Relaxed structures: TiWNi4

Films of TiWNi4 with (100) faces were cut to different thicknesses. Each has the bulk's composition, and bare surfaces. Indices refer to the conventional cell of the ordered crystal (C2/m). The in-plane lattice was held at the bulk's, and all atoms relaxed.

The (100) surface of TiWNi4 (C2/m), 3.9 Å film, relaxed in PBEsol (Quantum ESPRESSO):
6
Lattice="6.8646 0 0 0 2.7001 0 0 0 15.6337" pbc="T T F"
Ni 0.016 0 6.494
Ni 3.412 0 6.494
W 1.713 1.35 7.817
Ti 5.146 1.35 7.817
Ni 0.015 0 9.14
Ni 3.411 0 9.14

The (100) surface of TiWNi4 (C2/m), 7.7 Å film, relaxed in PBEsol (Quantum ESPRESSO):
12
Lattice="6.8646 0 0 0 2.7001 0 0 0 19.4962" pbc="T T F"
Ni 3.462 0 6.596
Ni 6.83 0 6.572
W 1.708 1.35 7.811
Ti 5.153 1.35 7.824
Ni 6.852 0 9.149
Ni 3.436 0 9.157
Ni 1.705 1.35 10.339
Ni 5.153 1.35 10.347
W 3.433 0 11.685
Ti 6.852 0 11.672
Ni 1.678 1.35 12.9
Ni 5.175 1.35 12.924

The (100) surface of TiWNi4 (C2/m), 11.6 Å film, relaxed in PBEsol (Quantum ESPRESSO):
18
Lattice="6.8646 0 0 0 2.7001 0 0 0 23.3586" pbc="T T F"
Ni 3.467 0 6.595
Ni 6.828 0 6.567
W 1.705 1.35 7.808
Ti 5.157 1.35 7.827
Ni 3.445 0 9.144
Ni 6.85 0 9.142
Ni 1.705 1.35 10.349
Ni 5.159 1.35 10.391
W 3.427 0 11.679
Ti 6.859 0 11.679
Ni 1.695 1.35 12.968
Ni 5.149 1.35 13.009
Ni 0.004 0 14.216
Ni 3.409 0 14.214
Ti 1.697 1.35 15.531
W 5.149 1.35 15.551
Ni 0.026 0 16.791
Ni 3.387 0 16.764

The (100) surface of TiWNi4 (C2/m), 15.4 Å film, relaxed in PBEsol (Quantum ESPRESSO):
24
Lattice="6.8646 0 0 0 2.7001 0 0 0 27.2211" pbc="T T F"
Ni 3.461 0 6.59
Ni 6.832 0 6.565
W 1.705 1.35 7.808
Ti 5.155 1.35 7.824
Ni 3.444 0 9.143
Ni 6.849 0 9.141
Ni 1.704 1.35 10.346
Ni 5.158 1.35 10.385
W 3.427 0 11.679
Ti 6.86 0 11.679
Ni 1.689 1.35 12.962
Ni 5.159 1.35 12.994
Ni 3.408 0 14.227
Ni 0.013 0 14.259
Ti 1.707 1.35 15.542
W 5.141 1.35 15.542
Ni 3.41 0 16.836
Ni 6.864 0 16.875
Ni 1.719 1.35 18.08
Ni 5.124 1.35 18.078
Ti 3.412 0 19.397
W 6.862 0 19.413
Ni 5.107 1.35 20.631
Ni 1.736 1.35 20.656
